Relaxed structures: Pd6AuAg

In Pd6AuAg, one Pd atom in 24 (next to 4 Ag and 8 Pd) was replaced by Ni, Cu or Pt. All runs used one cell of 32 atoms, in which the atoms and the lattice relaxed.

Pd6AuAg (P4/mmm), relaxed in HSE06:
{"group": "P4/mmm", "cell": {"a": 3.965, "c": 7.907}, "sites": [["Ag", "1c", 0.5, 0.5, 0], ["Au", "1d", 0.5, 0.5, 0.5], ["Pd", "1a", 0, 0, 0], ["Pd", "1b", 0, 0, 0.5], ["Pd", "4i", 0, 0.5, 0.2497]]}

Ni substituting for Pd (next to 4 Ag and 8 Pd) in Pd6AuAg (P4/mmm), 1 in 24, spin-polarized, relaxed in r2SCAN:
{"group": "I4/mmm", "cell": {"a": 7.885, "c": 15.838}, "sites": [["Ag", "8h", 0.2486, 0.2486, 0], ["Au", "8f", 0.25, 0.25, 0.25], ["Ni", "2a", 0, 0, 0], ["Pd", "2b", 0, 0, 0.5], ["Pd", "4c", 0, 0.5, 0], ["Pd", "4d", 0, 0.5, 0.25], ["Pd", "4e", 0, 0, 0.2509], ["Pd", "16n", 0, 0.2457, 0.1227], ["Pd", "16n", 0, 0.2513, 0.3758]]}

Ni substituting for Pd (next to 4 Ag and 8 Pd) in Pd6AuAg (P4/mmm), 1 in 24, spin-polarized, relaxed in PBEsol:
{"group": "I4/mmm", "cell": {"a": 7.816, "c": 15.676}, "sites": [["Ag", "8h", 0.2478, 0.2478, 0], ["Au", "8f", 0.25, 0.25, 0.25], ["Ni", "2a", 0, 0, 0], ["Pd", "2b", 0, 0, 0.5], ["Pd", "4c", 0, 0.5, 0], ["Pd", "4d", 0, 0.5, 0.25], ["Pd", "4e", 0, 0, 0.2511], ["Pd", "16n", 0, 0.2463, 0.1233], ["Pd", "16n", 0, 0.2512, 0.3759]]}

Cu substituting for Pd (next to 4 Ag and 8 Pd) in Pd6AuAg (P4/mmm), 1 in 24, relaxed in r2SCAN:
{"group": "I4/mmm", "cell": {"a": 7.875, "c": 15.888}, "sites": [["Ag", "8h", 0.2465, 0.2465, 0], ["Au", "8f", 0.25, 0.25, 0.25], ["Cu", "2a", 0, 0, 0], ["Pd", "2b", 0, 0, 0.5], ["Pd", "4c", 0, 0.5, 0], ["Pd", "4d", 0, 0.5, 0.25], ["Pd", "4e", 0, 0, 0.252], ["Pd", "16n", 0, 0.2463, 0.1241], ["Pd", "16n", 0, 0.2516, 0.3763]]}

Cu substituting for Pd (next to 4 Ag and 8 Pd) in Pd6AuAg (P4/mmm), 1 in 24, relaxed in PBEsol:
{"group": "I4/mmm", "cell": {"a": 7.808, "c": 15.732}, "sites": [["Ag", "8h", 0.2467, 0.2467, 0], ["Au", "8f", 0.25, 0.25, 0.25], ["Cu", "2a", 0, 0, 0], ["Pd", "2b", 0, 0, 0.5], ["Pd", "4c", 0, 0.5, 0], ["Pd", "4d", 0, 0.5, 0.25], ["Pd", "4e", 0, 0, 0.2515], ["Pd", "16n", 0, 0.247, 0.1242], ["Pd", "16n", 0, 0.2512, 0.3761]]}

Pt substituting for Pd (next to 4 Ag and 8 Pd) in Pd6AuAg (P4/mmm), 1 in 24, relaxed in r2SCAN:
{"group": "I4/mmm", "cell": {"a": 7.916, "c": 15.817}, "sites": [["Ag", "8h", 0.2486, 0.2486, 0.5], ["Au", "8f", 0.25, 0.25, 0.25], ["Pd", "2b", 0, 0, 0.5], ["Pd", "4c", 0, 0.5, 0], ["Pd", "4d", 0, 0.5, 0.25], ["Pd", "4e", 0, 0, 0.2498], ["Pd", "16n", 0, 0.2496, 0.1239], ["Pd", "16n", 0, 0.2498, 0.3751], ["Pt", "2a", 0, 0, 0]]}

Pt substituting for Pd (next to 4 Ag and 8 Pd) in Pd6AuAg (P4/mmm), 1 in 24, relaxed in PBEsol:
{"group": "I4/mmm", "cell": {"a": 7.843, "c": 15.683}, "sites": [["Ag", "8h", 0.2488, 0.2488, 0.5], ["Au", "8f", 0.25, 0.25, 0.25], ["Pd", "2b", 0, 0, 0.5], ["Pd", "4c", 0, 0.5, 0], ["Pd", "4d", 0, 0.5, 0.25], ["Pd", "4e", 0, 0, 0.2499], ["Pd", "16n", 0, 0.2497, 0.1241], ["Pd", "16n", 0, 0.2499, 0.3751], ["Pt", "2a", 0, 0, 0]]}

Pt substituting for Pd (next to 4 Ag and 8 Pd) in Pd6AuAg (P4/mmm), 1 in 24, relaxed in HSE06:
{"group": "I4/mmm", "cell": {"a": 7.942, "c": 15.758}, "sites": [["Ag", "8h", 0.2482, 0.2482, 0.5], ["Au", "8f", 0.25, 0.25, 0.25], ["Pd", "2b", 0, 0, 0.5], ["Pd", "4c", 0, 0.5, 0], ["Pd", "4d", 0, 0.5, 0.25], ["Pd", "4e", 0, 0, 0.2487], ["Pd", "16n", 0, 0.2493, 0.3746], ["Pd", "16n", 0, 0.2498, 0.1235], ["Pt", "2a", 0, 0, 0]]}
